Relaxed structures from a DFT study of Ce on Si's site in SiO2 (P3221)

They can include metastable forms and reference structures, such as a clean host or a free molecule. Learned potentials proposed many of the starting structures, and made any amorphous part.

A periodic cell (CeO48Si23), relaxed in r2SCAN:
72
Lattice="-4.9196 -8.521 0 -9.8392 0 0 0 0 -10.8317" pbc="T T T"
Si -8.481 -6.285 -10.785
Si -6.177 -1.959 -10.809
O -11.886 -6.007 -10.35
O -9.593 -1.92 -10.152
O -7.056 -5.986 -10.081
O -4.798 -1.611 -10.05
O -2.31 -2.514 -9.883
O -7.174 -2.749 -9.796
O -9.492 -6.897 -9.686
O -4.51 -6.517 -9.58
Si -11.017 -6.734 -9.178
Si -8.644 -2.748 -9.131
Si -3.648 -2.161 -9.068
Si -5.981 -6.318 -8.927
O -11.691 -8.136 -8.804
O -9.279 -4.183 -8.726
O -6.313 -7.761 -8.266
O -4.117 -3.508 -8.326
O -3.335 -1.03 -7.966
O -11.042 -5.799 -7.833
O -5.998 -5.177 -7.777
O -8.651 -1.995 -7.715
Si -10.071 -4.598 -7.354
Ce -8.17 -0.039 -7.263
Si -2.347 -0.022 -7.216
Si -5.094 -3.988 -7.132
O -10.935 -3.409 -6.668
O -6.027 -2.784 -6.611
O -4.004 -6.8 -6.52
O -8.164 -7.55 -6.351
O -1.289 -0.818 -6.284
O -9.02 -5.083 -6.233
O -4.201 -4.401 -5.831
O -6.739 -0.416 -5.731
Si -10.873 -2.242 -5.547
Si -8.49 -6.326 -5.366
Si -3.71 -5.838 -5.27
Si -6.061 -1.802 -5.306
O -9.416 -2.058 -4.876
O -12.014 -5.869 -4.771
O -4.555 -1.61 -4.748
O -7.137 -5.86 -4.622
O -2.12 -2.515 -4.389
O -9.597 -6.811 -4.296
O -6.938 -2.502 -4.122
O -4.594 -6.397 -4.043
Si -3.537 -2.23 -3.665
Si -11.039 -6.506 -3.638
Si -8.453 -2.333 -3.6
Si -6.099 -6.341 -3.484
O -6.516 -7.809 -2.973
O -4.1 -3.608 -3.03
O -11.631 -7.835 -2.945
O -8.908 -3.706 -2.896
O -10.872 -5.41 -2.467
O -3.366 -1.155 -2.467
O -8.58 -1.1 -2.548
O -6.084 -5.269 -2.281
Si -12.595 -8.488 -1.822
Si -7.41 -8.494 -1.818
Si -9.93 -4.302 -1.799
Si -5.019 -4.147 -1.81
O -10.889 -3.125 -1.26
O -5.874 -2.941 -1.209
O -8.343 -7.371 -1.144
O -13.527 -7.347 -1.142
O -4.052 -4.773 -0.676
O -1.528 -0.589 -0.677
O -9.053 -4.918 -0.593
O -6.806 -0.629 -0.632
Si -11.008 -2.039 -0.079
Si -3.569 -6.166 -0.033

A periodic cell (CeO108Si53), relaxed in r2SCAN:
162
Lattice="7.3794 -4.2605 -10.8317 0 8.521 -10.8317 7.3794 4.2605 10.8317" pbc="T T T"
O 8.267 5.821 -17.288
O 5.829 3.562 -16.946
Si 6.33 2.163 -16.322
O 7.831 2.402 -15.731
O 7.717 6.335 -14.801
Si 8.748 1.947 -14.455
Si 11.101 6.324 -14.489
Si 6.19 6.392 -14.295
O 8.119 0.621 -13.795
O 10.574 4.951 -13.838
O 5.74 4.962 -13.716
O 8.756 3.134 -13.357
O 11.168 7.436 -13.313
O 6.138 7.519 -13.14
Si 9.672 4.284 -12.682
Si 7.177 0 -12.638
Si 4.786 4.263 -12.616
O 6.238 1.135 -11.984
O 3.79 5.347 -11.962
O 8.733 5.398 -11.992
O 13.122 7.819 -11.562
O 8.12 -0.621 -11.483
O 10.625 3.649 -11.538
O 8.16 7.92 -11.472
O 5.714 3.65 -11.447
O 3.197 7.831 -11.439
Si 6.215 2.257 -10.819
Si 3.724 6.459 -10.786
Si 8.677 6.528 -10.839
O 7.696 2.462 -10.222
O 10.14 6.77 -10.198
O 5.177 6.707 -10.139
O 10.162 1.75 -9.741
O 7.672 6.018 -9.681
O 12.619 5.986 -9.746
O 5.219 1.797 -9.636
O 2.73 5.923 -9.617
O 7.831 -2.4 -9.547
Si 1.17 5.934 -9.188
Si 8.723 2.007 -9.064
Si 11.187 6.279 -9.069
Si 6.331 -2.162 -8.955
Si 3.763 2.032 -8.986
Si 6.23 6.251 -9.002
O 3.323 9.112 -8.746
O 10.687 4.904 -8.399
O 8.223 9.144 -8.39
O 8.217 0.655 -8.346
O 5.73 4.881 -8.313
O 13.209 9.221 -8.33
O 0.884 6.963 -7.99
O 8.793 3.158 -7.936
O 6.339 7.392 -7.866
O 11.322 7.423 -7.937
O 6.329 -1.026 -7.803
O 3.821 3.158 -7.826
Si 9.735 4.273 -7.264
Si 7.216 0.167 -7.172
Si 4.733 4.318 -7.173
Ce 2.005 8.515 -7.227
Si 7.285 8.522 -7.221
Si 12.26 8.522 -7.223
O 6.245 1.354 -6.671
O 11.199 1.104 -6.619
O 13.708 5.288 -6.641
O 8.806 5.423 -6.626
O 3.784 5.494 -6.592
O 6.34 9.655 -6.577
O 11.322 9.62 -6.508
O 0.835 3.607 -6.098
O 10.647 3.622 -6.101
O 3.307 -0.644 -6.046
O 8.219 7.899 -6.049
O 5.605 3.746 -5.934
O 8.066 -0.243 -5.845
O 3.323 7.93 -5.697
Si 11.142 2.23 -5.459
Si 3.807 -2.018 -5.376
Si 1.343 2.255 -5.379
Si 6.191 2.346 -5.389
Si 8.788 6.516 -5.438
Si 8.547 -1.672 -5.256
Si 3.847 6.474 -5.291
O 10.108 -1.661 -4.826
O 12.599 2.463 -4.809
O 5.374 6.589 -4.805
O 10.274 6.732 -4.84
O 5.238 -1.724 -4.698
O 2.784 2.51 -4.705
O 7.653 2.57 -4.745
O 10.117 1.749 -4.305
O 12.726 5.981 -4.28
O 5.176 10.336 -4.305
O 5.231 1.72 -4.246
O 7.852 5.96 -4.242
O 10.139 10.273 -4.247
O 2.869 5.878 -4.133
Si 3.794 1.98 -3.556
Si 8.68 2.018 -3.622
Si 13.595 2.003 -3.625
Si 6.37 6.122 -3.634
Si 11.255 6.233 -3.65
Si 8.677 10.516 -3.604
O 8.145 0.639 -2.969
O 13.093 0.61 -2.997
O 5.829 4.744 -3.006
O 10.709 4.87 -2.98
O 8.159 9.124 -2.97
O 3.247 0.61 -2.909
O 13.616 3.125 -2.46
O 6.374 7.234 -2.471
O 11.306 7.369 -2.502
O 8.733 11.645 -2.451
O 3.921 3.081 -2.378
O 8.834 3.116 -2.444
Si 2.294 -0.023 -1.763
Si 12.166 -0.003 -1.827
Si 7.217 0.074 -1.767
Si 4.861 4.26 -1.806
Si 9.774 4.261 -1.805
Si 7.217 8.448 -1.844
O 6.135 9.522 -1.304
O 3.922 5.44 -1.235
O 8.834 5.406 -1.167
O 1.38 1.128 -1.089
O 11.307 1.152 -1.109
O 6.371 1.286 -1.142
O 10.706 3.649 -0.63
O 5.827 3.775 -0.604
O 8.143 7.882 -0.642
Si 3.794 6.541 -0.058
Si 6.191 10.65 -0.15
Si 1.37 2.315 0.011
Si 11.255 2.287 0.039
Si 6.369 2.397 0.023
Si 8.68 6.504 0.011
O 7.719 10.704 0.355
O 2.87 2.644 0.522
O 7.852 2.556 0.628
O 5.23 6.801 0.633
O 12.726 2.541 0.667
O 10.117 6.774 0.692
O 7.653 5.951 1.134
O 10.275 1.789 1.231
O 5.375 1.93 1.195
Si 3.847 2.046 1.68
Si 8.789 2.005 1.827
Si 6.191 6.177 1.777
O 8.068 8.765 2.233
O 5.606 4.777 2.323
O 10.647 4.901 2.489
O 3.784 3.028 2.98
O 8.804 3.101 3.012
O 6.244 7.17 3.058
Si 4.733 4.205 3.561
Si 7.216 8.356 3.559
Si 9.734 4.249 3.651
O 8.792 5.364 4.325
O 5.727 3.643 4.704
Si 6.229 2.273 5.392
O 7.671 2.506 6.071
O 7.697 6.06 6.612

A periodic cell (CeO108Si53, charge +2), relaxed in r2SCAN:
162
Lattice="7.3794 -4.2605 -10.8317 0 8.521 -10.8317 7.3794 4.2605 10.8317" pbc="T T T"
Ce 8.455 4.511 -18.682
O 6.009 3.568 -17.206
O 8.782 5.553 -17.03
Si 6.205 2.168 -16.376
O 7.507 2.487 -15.504
O 7.768 6.28 -14.803
Si 8.594 1.995 -14.424
Si 11.266 6.286 -14.302
Si 6.238 6.355 -14.302
O 8.156 0.578 -13.81
O 5.788 4.901 -13.774
O 10.615 4.897 -13.8
O 8.774 3.111 -13.281
O 6.168 7.452 -13.121
O 11.493 7.237 -13.013
Si 7.122 0.024 -12.704
Si 4.813 4.245 -12.664
Si 9.675 4.285 -12.63
O 6.236 1.24 -12.142
O 3.821 5.392 -12.098
O 8.721 5.425 -12.006
O 7.959 -0.586 -11.465
O 5.665 3.675 -11.416
O 10.598 3.703 -11.435
O 3.127 7.822 -11.415
O 8.165 7.928 -11.429
O 13.364 7.998 -11.28
Si 8.697 -1.876 -10.901
Si 6.185 2.248 -10.873
Si 3.794 6.456 -10.894
Si 11.092 2.303 -10.802
Si 8.682 6.526 -10.821
O 7.633 2.451 -10.198
O 5.229 6.727 -10.239
O 10.158 6.717 -10.191
O 5.181 1.616 -9.778
O 7.724 -2.44 -9.656
O 2.86 5.798 -9.706
O 10.111 1.812 -9.622
O 7.692 6.02 -9.647
O 12.645 6.038 -9.607
Si 3.741 1.87 -9.103
Si 6.213 6.229 -9.051
Si 6.225 -2.113 -9.043
Si 8.646 2.048 -9.006
Si 11.153 6.258 -9.014
Si 1.485 5.795 -8.948
O 2.841 9.279 -8.783
O 7.989 9.159 -8.569
O 5.675 4.84 -8.439
O 13.253 9.187 -8.432
O 8.146 0.674 -8.315
O 10.666 4.918 -8.281
O 3.92 2.946 -7.912
O 8.702 3.204 -7.883
O 6.213 7.349 -7.882
O 11.245 7.468 -7.928
O 6.466 -1.211 -7.743
O 1.663 6.519 -7.359
Si 4.859 4.084 -7.278
Si 7.16 8.539 -7.329
Si 12.243 8.534 -7.292
Si 9.683 4.264 -7.165
Si 7.291 0.042 -7.111
O 2.804 7.312 -6.826
O 13.794 5.298 -6.68
O 11.179 1.091 -6.635
O 6.238 9.652 -6.613
O 6.217 1.043 -6.479
O 3.848 5.069 -6.509
O 8.77 5.405 -6.497
O 11.42 9.654 -6.524
O 8.209 7.969 -6.247
O 3.344 -0.642 -6.11
O 5.872 3.568 -6.147
O 0.814 3.533 -6.042
O 10.599 3.562 -6.034
O 8.28 -0.454 -5.932
Si 3.59 6.328 -5.591
Si 8.56 6.613 -5.455
Si 3.866 -1.978 -5.388
Si 1.356 2.16 -5.383
Si 6.289 2.226 -5.376
Si 11.156 2.172 -5.433
Si 8.781 -1.74 -5.109
O 4.893 7.011 -4.932
O 2.829 2.399 -4.786
O 7.785 2.406 -4.82
O 12.645 2.357 -4.832
O 5.303 -1.712 -4.709
O 12.353 6.045 -4.609
O 9.902 6.89 -4.622
O 10.254 -1.517 -4.523
O 2.575 6.019 -4.414
O 7.361 6.233 -4.447
O 10.194 10.31 -4.271
O 10.213 1.646 -4.227
O 5.28 10.266 -4.229
O 5.31 1.869 -4.148
Si 11.048 6.276 -3.684
Si 5.952 6.537 -3.745
Si 8.721 10.555 -3.655
Si 8.741 1.897 -3.621
Si 13.627 1.941 -3.619
Si 3.817 2.025 -3.567
O 10.601 4.863 -3.053
O 5.433 5.159 -3.081
O 8.166 0.537 -2.969
O 8.218 9.187 -2.966
O 3.361 0.644 -2.866
O 13.189 0.572 -2.886
O 6.132 7.662 -2.58
O 8.792 3.029 -2.473
O 13.588 3.133 -2.52
O 3.772 3.206 -2.468
O 11.342 7.324 -2.5
O 8.761 11.72 -2.526
Si 9.701 4.213 -1.879
Si 4.679 4.397 -1.867
Si 2.33 0.016 -1.799
Si 7.253 8.571 -1.833
Si 7.221 0.038 -1.747
Si 12.355 -0.033 -1.647
O 6.369 1.269 -1.174
O 8.733 5.31 -1.217
O 1.423 1.19 -1.137
O 3.709 5.452 -1.138
O 11.372 1.087 -1.04
O 6.594 9.782 -0.981
O 5.72 3.785 -0.787
O 10.673 3.629 -0.729
O 8.113 7.765 -0.738
Si 6.215 2.426 -0.065
Si 11.132 2.284 0.005
Si 8.636 6.409 -0.045
Si 6.381 10.834 0.203
O 2.731 2.827 0.55
O 10.082 6.691 0.622
O 5.193 6.751 0.647
O 12.553 2.649 0.727
O 7.634 2.699 0.653
O 5.137 1.888 1.034
O 10.079 1.795 1.121
O 7.626 5.913 1.116
O 7.77 11.059 1.158
Si 3.681 2.118 1.666
Si 8.61 2.038 1.76
Si 6.17 6.124 1.771
O 5.605 4.726 2.341
O 8.163 8.705 2.319
O 10.561 4.76 2.364
O 3.767 3.006 3.01
O 8.745 3.01 3.042
O 6.247 7.143 3.038
Si 4.722 4.183 3.589
Si 9.699 4.18 3.605
Si 7.223 8.275 3.607
O 8.773 5.31 4.28
O 5.681 3.623 4.762
Si 6.236 2.245 5.392
O 7.717 2.478 5.991
O 7.741 5.982 6.642

A periodic cell (CeO108Si53, charge -1, atomic moments summing to 0.9 μB), relaxed in r2SCAN:
162
Lattice="7.3794 -4.2605 -10.8317 0 8.521 -10.8317 7.3794 4.2605 10.8317" pbc="T T T"
O 5.826 4.988 -19.16
O 8.13 5.865 -17.287
O 5.827 3.535 -16.951
Si 6.349 2.139 -16.338
O 7.847 2.368 -15.744
O 7.725 6.379 -14.754
Si 8.778 1.935 -14.474
Si 11.075 6.33 -14.515
Si 6.194 6.413 -14.275
O 8.131 0.621 -13.797
O 10.58 4.981 -13.799
O 5.733 4.992 -13.681
O 8.77 3.129 -13.378
O 11.148 7.468 -13.354
O 6.116 7.55 -13.13
Si 9.668 4.279 -12.682
Si 7.19 0.002 -12.643
Si 4.783 4.271 -12.596
O 6.244 1.132 -11.984
O 8.713 5.373 -11.977
O 3.767 5.313 -11.912
O 13.118 7.79 -11.597
O 8.134 -0.615 -11.491
O 10.615 3.639 -11.533
O 3.2 7.802 -11.478
O 8.156 7.908 -11.474
O 5.726 3.645 -11.445
Si 6.22 2.251 -10.817
Si 3.691 6.455 -10.755
Si 8.668 6.515 -10.837
O 7.7 2.445 -10.216
O 10.134 6.758 -10.201
O 5.162 6.69 -10.134
O 12.618 5.983 -9.768
O 10.168 1.736 -9.748
O 7.663 6.014 -9.677
O 5.217 1.802 -9.637
O 2.692 5.95 -9.584
O 7.839 -2.361 -9.546
Si 1.111 5.94 -9.177
Si 8.734 1.995 -9.061
Si 11.196 6.283 -9.078
Si 3.766 2.045 -8.977
Si 6.219 6.25 -9
Si 6.348 -2.137 -8.941
O 3.332 9.082 -8.865
O 10.711 4.905 -8.4
O 8.235 9.147 -8.385
O 8.238 0.653 -8.324
O 5.733 4.882 -8.297
O 8.81 3.163 -7.95
O 0.704 6.912 -8.009
O 11.335 7.434 -7.956
O 6.35 7.395 -7.872
O 6.305 -0.978 -7.814
O 3.818 3.169 -7.818
Si 9.754 4.271 -7.271
Si 7.222 0.177 -7.153
Si 4.719 4.338 -7.158
Ce 1.988 8.5 -7.219
Si 7.294 8.52 -7.219
Si 12.282 8.52 -7.225
O 6.253 1.387 -6.684
O 11.199 1.094 -6.628
O 13.683 5.234 -6.627
O 8.829 5.423 -6.634
O 3.78 5.52 -6.589
O 6.351 9.646 -6.568
O 11.332 9.603 -6.493
O 0.857 3.605 -6.121
O 10.655 3.614 -6.105
O 8.232 7.889 -6.051
O 3.328 -0.649 -6.05
O 5.588 3.753 -5.919
O 8.045 -0.205 -5.805
O 3.383 7.973 -5.588
Si 11.148 2.217 -5.469
Si 3.815 -2.026 -5.371
Si 1.354 2.263 -5.385
Si 6.192 2.357 -5.388
Si 8.809 6.51 -5.441
Si 8.505 -1.683 -5.276
Si 3.862 6.511 -5.278
O 10.079 -1.676 -4.85
O 12.601 2.458 -4.812
O 5.415 6.527 -4.828
O 10.294 6.731 -4.844
O 5.237 -1.725 -4.684
O 2.791 2.521 -4.702
O 7.654 2.585 -4.739
O 5.234 1.715 -4.251
O 10.121 1.747 -4.312
O 12.747 5.982 -4.277
O 5.167 10.356 -4.303
O 7.887 5.94 -4.24
O 10.134 10.281 -4.245
O 2.899 5.842 -4.125
Si 11.279 6.238 -3.651
Si 3.801 1.982 -3.556
Si 8.686 2.021 -3.625
Si 13.602 2.01 -3.629
Si 6.396 6.092 -3.647
Si 8.669 10.527 -3.609
O 13.105 0.616 -3.001
O 8.146 0.657 -2.951
O 5.863 4.718 -3.003
O 10.731 4.877 -2.977
O 8.157 9.134 -2.971
O 3.237 0.617 -2.916
O 8.853 3.124 -2.453
O 13.623 3.132 -2.466
O 6.389 7.214 -2.493
O 11.321 7.375 -2.505
O 8.714 11.669 -2.469
O 3.941 3.076 -2.374
Si 7.213 8.436 -1.857
Si 2.289 -0.018 -1.765
Si 12.165 -0.008 -1.847
Si 7.214 0.084 -1.758
Si 4.881 4.256 -1.805
Si 9.794 4.262 -1.807
O 6.105 9.487 -1.327
O 3.944 5.443 -1.244
O 8.854 5.401 -1.163
O 1.394 1.136 -1.074
O 11.325 1.148 -1.106
O 6.382 1.299 -1.121
O 8.14 7.865 -0.659
O 10.724 3.644 -0.633
O 5.851 3.791 -0.601
Si 6.191 10.623 -0.18
Si 3.8 6.535 -0.061
Si 1.397 2.332 0.022
Si 11.275 2.284 0.041
Si 6.383 2.414 0.04
Si 8.684 6.501 0.011
O 7.726 10.643 0.288
O 2.896 2.694 0.506
O 7.875 2.567 0.631
O 5.232 6.803 0.636
O 12.739 2.547 0.668
O 10.118 6.777 0.699
O 7.653 5.935 1.125
O 10.288 1.788 1.231
O 5.398 1.974 1.217
Si 3.842 2.014 1.666
Si 8.804 2.006 1.829
Si 6.191 6.162 1.774
O 8.048 8.72 2.192
O 5.592 4.765 2.306
O 10.652 4.909 2.492
O 3.775 3.008 2.973
O 8.823 3.099 3.016
O 6.251 7.133 3.069
Si 4.719 4.183 3.544
Si 7.22 8.341 3.539
Si 9.751 4.249 3.655
O 8.807 5.356 4.336
O 5.73 3.637 4.685
Si 6.219 2.272 5.389
O 7.666 2.508 6.063
O 7.703 6.075 6.605

A periodic cell (CeO108Si53, charge +1, atomic moments summing to 0.8 μB), relaxed in r2SCAN:
162
Lattice="7.3794 -4.2605 -10.8317 0 8.521 -10.8317 7.3794 4.2605 10.8317" pbc="T T T"
O 5.913 4.932 -19.149
Ce 8.574 4.284 -18.544
O 8.511 5.757 -17.194
O 5.973 3.49 -17.11
Si 6.288 2.073 -16.366
O 7.719 2.35 -15.682
O 7.776 6.339 -14.814
Si 8.697 1.976 -14.448
Si 11.18 6.316 -14.422
Si 6.247 6.345 -14.316
O 10.579 4.92 -13.873
O 8.21 0.604 -13.764
O 5.831 4.86 -13.84
O 8.719 3.157 -13.35
O 11.318 7.327 -13.165
O 6.163 7.411 -13.105
Si 4.844 4.241 -12.716
Si 9.661 4.299 -12.69
Si 7.2 0.005 -12.649
O 3.893 5.422 -12.179
O 6.273 1.17 -12.035
O 8.74 5.447 -12.034
O 5.704 3.67 -11.477
O 10.594 3.668 -11.527
O 8.162 7.957 -11.461
O 8.075 -0.629 -11.444
O 3.102 7.783 -11.401
O 13.186 7.928 -11.387
Si 11.117 2.29 -10.867
Si 3.706 6.376 -10.894
Si 8.653 6.546 -10.852
Si 6.204 2.274 -10.848
O 7.662 2.496 -10.208
O 10.098 6.762 -10.171
O 5.086 6.655 -10.122
O 2.686 5.592 -9.899
O 5.192 1.769 -9.697
O 10.118 1.779 -9.706
O 7.619 6.02 -9.732
O 12.564 5.956 -9.726
O 7.766 -2.453 -9.564
Si 1.289 5.713 -9.133
Si 6.265 -2.135 -8.978
Si 3.749 1.983 -9.011
Si 8.674 2.02 -9.045
Si 6.187 6.213 -9.028
Si 11.133 6.254 -9.05
O 3.017 9.098 -8.612
O 8.159 0.647 -8.369
O 8.162 9.102 -8.415
O 5.766 4.81 -8.348
O 10.628 4.91 -8.334
O 3.827 3.115 -7.851
O 8.743 3.137 -7.886
O 6.274 7.35 -7.881
O 11.304 7.435 -7.949
O 6.339 -1.073 -7.776
O 1.47 6.513 -7.738
Si 7.222 0.142 -7.157
Si 9.684 4.247 -7.202
Si 4.769 4.257 -7.208
Si 7.218 8.493 -7.248
Si 12.27 8.49 -7.239
O 13.707 5.212 -6.695
O 3.855 5.476 -6.654
O 11.188 1.077 -6.616
O 6.226 1.286 -6.621
O 8.736 5.372 -6.55
O 6.283 9.632 -6.6
O 11.399 9.583 -6.47
O 3.332 -0.689 -6.08
O 0.838 3.549 -6.136
O 10.618 3.586 -6.062
O 8.158 7.884 -6.081
O 3.116 7.942 -6.008
O 8.132 -0.293 -5.886
O 5.603 3.704 -5.942
Si 3.849 -2.025 -5.362
Si 1.341 2.2 -5.402
Si 11.122 2.184 -5.438
Si 6.184 2.315 -5.366
Si 3.787 6.518 -5.436
Si 8.677 6.514 -5.412
Si 8.68 -1.65 -5.203
O 12.573 2.408 -4.772
O 7.656 2.55 -4.756
O 5.244 6.765 -4.809
O 10.149 6.756 -4.8
O 5.283 -1.718 -4.697
O 10.198 -1.53 -4.693
O 2.78 2.461 -4.728
O 12.592 5.952 -4.41
O 10.097 1.689 -4.288
O 2.794 6.054 -4.255
O 5.232 10.301 -4.272
O 5.231 1.727 -4.199
O 7.692 6.033 -4.226
O 10.177 10.271 -4.24
Si 11.174 6.213 -3.679
Si 8.658 1.979 -3.62
Si 13.604 1.973 -3.615
Si 6.221 6.26 -3.614
Si 8.697 10.496 -3.63
Si 3.774 1.968 -3.549
O 8.07 0.616 -2.98
O 10.653 4.844 -3.009
O 5.687 4.881 -2.974
O 8.199 9.102 -2.983
O 3.249 0.596 -2.879
O 13.153 0.589 -2.922
O 13.651 3.136 -2.488
O 11.334 7.329 -2.528
O 6.261 7.395 -2.462
O 8.71 11.633 -2.475
O 3.836 3.106 -2.405
O 8.801 3.071 -2.438
Si 2.266 -0.043 -1.766
Si 7.175 0.045 -1.758
Si 9.724 4.239 -1.829
Si 4.761 4.276 -1.791
Si 7.247 8.498 -1.825
Si 12.238 -0.013 -1.739
O 3.808 5.434 -1.2
O 8.78 5.38 -1.202
O 6.375 9.692 -1.177
O 1.351 1.118 -1.097
O 11.303 1.144 -1.121
O 6.273 1.219 -1.135
O 8.143 7.845 -0.65
O 10.666 3.649 -0.649
O 5.693 3.702 -0.601
Si 1.34 2.3 0
Si 6.216 2.318 0.044
Si 11.171 2.277 0.017
Si 8.638 6.45 0
Si 6.252 10.749 0.024
O 2.802 2.605 0.591
O 5.185 6.772 0.643
O 7.689 2.526 0.668
O 12.625 2.541 0.701
O 10.069 6.704 0.696
O 7.673 10.933 0.81
O 7.595 5.878 1.098
O 5.218 1.773 1.198
O 10.162 1.759 1.166
Si 3.725 1.964 1.778
Si 8.693 1.976 1.806
Si 6.14 6.092 1.763
O 7.966 8.6 2.147
O 5.545 4.688 2.292
O 10.661 4.843 2.47
O 3.752 2.971 3.048
O 8.792 3.057 2.998
O 6.206 7.036 3.088
Si 7.181 8.235 3.536
Si 4.709 4.161 3.58
Si 9.739 4.196 3.628
O 8.801 5.309 4.306
O 5.727 3.624 4.719
Si 6.239 2.245 5.382
O 7.708 2.451 6.017
O 7.69 6.018 6.588

A periodic cell (CeO48Si23, charge -1, atomic moments summing to 0.9 μB), relaxed in r2SCAN:
72
Lattice="-4.9196 -8.521 0 -9.8392 0 0 0 0 -10.8317" pbc="T T T"
Si -3.626 -6.236 -10.782
Si -6.163 -1.936 -10.744
O -9.512 -2.09 -10.392
O -11.932 -6.057 -10.316
O -7.032 -5.909 -10.136
O -4.705 -1.621 -10.121
O -2.241 -2.532 -9.799
O -9.448 -6.778 -9.724
O -7.127 -2.615 -9.629
O -4.57 -6.589 -9.511
Si -10.967 -6.733 -9.18
Si -8.676 -2.63 -9.11
Si -3.63 -2.176 -9.056
Si -6.049 -6.321 -8.902
O -11.466 -8.178 -8.805
O -9.17 -4.119 -8.655
O -6.536 -7.712 -8.253
O -4.175 -3.511 -8.348
O -11.001 -5.742 -7.864
O -9.009 -1.725 -7.868
O -3.391 -1.072 -7.92
O -6.073 -5.143 -7.786
Si -10.026 -4.562 -7.34
Si -2.44 -0.034 -7.158
Si -5.132 -3.991 -7.136
Ce -7.856 -0.069 -7.07
O -10.906 -3.401 -6.622
O -6.034 -2.771 -6.558
O -4.219 -6.916 -6.504
O -8.303 -7.592 -6.299
O -9.014 -5.081 -6.19
O -1.456 -0.82 -6.151
O -4.212 -4.456 -5.877
Si -10.821 -2.222 -5.515
O -6.442 -0.407 -5.399
Si -8.522 -6.342 -5.326
Si -3.797 -5.937 -5.348
Si -5.926 -1.875 -5.174
O -9.309 -1.976 -4.951
O -12.063 -6.023 -4.898
O -4.379 -1.869 -4.724
O -7.135 -5.934 -4.607
O -9.609 -6.766 -4.218
O -1.934 -2.606 -4.244
O -6.881 -2.61 -4.053
O -4.577 -6.337 -3.985
Si -11.109 -6.519 -3.679
Si -8.416 -2.327 -3.628
Si -3.381 -2.335 -3.563
Si -6.083 -6.343 -3.456
O -9.022 -3.665 -2.976
O -11.65 -7.79 -2.861
O -6.432 -7.819 -2.909
O -4.006 -3.641 -2.848
O -11.01 -5.341 -2.574
O -8.55 -1.108 -2.562
O -3.309 -1.15 -2.462
O -6.115 -5.245 -2.276
Si -10.036 -4.279 -1.881
Si -12.61 -8.496 -1.783
Si -7.373 -8.49 -1.787
Si -5.041 -4.17 -1.719
O -11.041 -3.146 -1.312
O -8.308 -7.342 -1.165
O -13.584 -7.404 -1.079
O -5.934 -2.986 -1.118
O -9.103 -4.907 -0.716
O -4.139 -4.838 -0.562
O -6.796 -0.636 -0.618
O -1.548 -0.607 -0.614
Si -11.017 -2.088 -0.095
Si -8.458 -6.211 -0.012

A periodic cell (CeO48Si23, charge +1, atomic moments summing to 0.9 μB), relaxed in r2SCAN:
72
Lattice="-4.9196 -8.521 0 -9.8392 0 0 0 0 -10.8317" pbc="T T T"
Si -13.379 -6.216 -10.808
Si -6.092 -1.998 -10.815
O -11.843 -5.924 -10.359
O -9.492 -2.011 -10.313
O -6.867 -6.012 -10.234
O -4.635 -1.738 -10.184
O -9.316 -6.653 -9.688
O -7.05 -2.639 -9.662
O -2.161 -2.572 -9.73
O -4.389 -6.653 -9.466
Si -10.837 -6.533 -9.246
Si -8.568 -2.553 -9.117
Si -3.584 -2.229 -9.058
Si -5.944 -6.428 -8.965
O -11.372 -8.041 -8.908
O -9.129 -3.927 -8.486
O -6.417 -7.832 -8.327
O -4.101 -3.564 -8.317
O -3.451 -1.051 -7.973
O -10.963 -5.67 -7.854
O -8.601 -1.456 -7.922
O -5.989 -5.271 -7.831
Ce -12.68 -8.173 -7.27
Si -7.407 -8.519 -7.24
Si -10.045 -4.444 -7.246
Si -5.101 -4.091 -7.171
O -8.341 -7.403 -6.563
O -10.956 -3.262 -6.635
O -6.062 -2.917 -6.608
O -4.254 -7.035 -6.336
O -9.103 -4.973 -6.054
O -1.62 -0.739 -6.102
O -4.228 -4.562 -5.87
O -6.489 -0.48 -5.804
Si -10.969 -2.132 -5.462
Si -8.537 -6.326 -5.387
Si -6.011 -1.946 -5.305
Si -3.803 -5.957 -5.189
O -12.061 -6.089 -4.862
O -9.482 -1.861 -4.875
O -7.13 -6.001 -4.663
O -4.521 -1.824 -4.73
O -9.606 -6.895 -4.315
O -2.093 -2.629 -4.256
O -7.027 -2.474 -4.168
O -4.619 -6.435 -3.904
Si -11.048 -6.598 -3.665
Si -3.537 -2.367 -3.574
Si -8.539 -2.288 -3.626
Si -6.169 -6.451 -3.449
O -11.638 -7.925 -2.972
O -6.553 -7.932 -2.962
O -9.052 -3.688 -3.032
O -4.137 -3.732 -2.94
O -10.911 -5.47 -2.524
O -8.58 -1.15 -2.467
O -3.444 -1.248 -2.412
O -6.195 -5.36 -2.259
Si -9.969 -4.336 -1.875
Si -5.111 -4.266 -1.757
Si -2.529 -0.078 -1.794
Si -7.634 -0.026 -1.791
O -10.968 -3.242 -1.236
O -5.997 -3.06 -1.184
O -13.442 -7.399 -1.075
O -8.35 -7.429 -1.149
O -8.952 -4.91 -0.747
O -1.57 -0.688 -0.651
O -4.181 -4.874 -0.582
O -6.691 -0.653 -0.634
Si -8.329 -6.234 -0.069
Si -10.984 -2.128 -0.072
